Relaxed structures: Ni

In pure Ni, every Ni atom was replaced by Mn, Co, Mo or Ru. Each began in the structure of Ni, and the atoms and the lattice relaxed within its symmetry.

Mn (Fm-3m), relaxed in PBE (VASP) (doubtful):
{"group": "Fm-3m", "cell": {"a": 3.502}, "sites": [["Mn", "4a", 0, 0, 0]]}

Mo (Fm-3m), unstable to distortion according to a learned potential, relaxed in PBE (VASP):
{"group": "Fm-3m", "cell": {"a": 4.005}, "sites": [["Mo", "4a", 0, 0, 0]]}
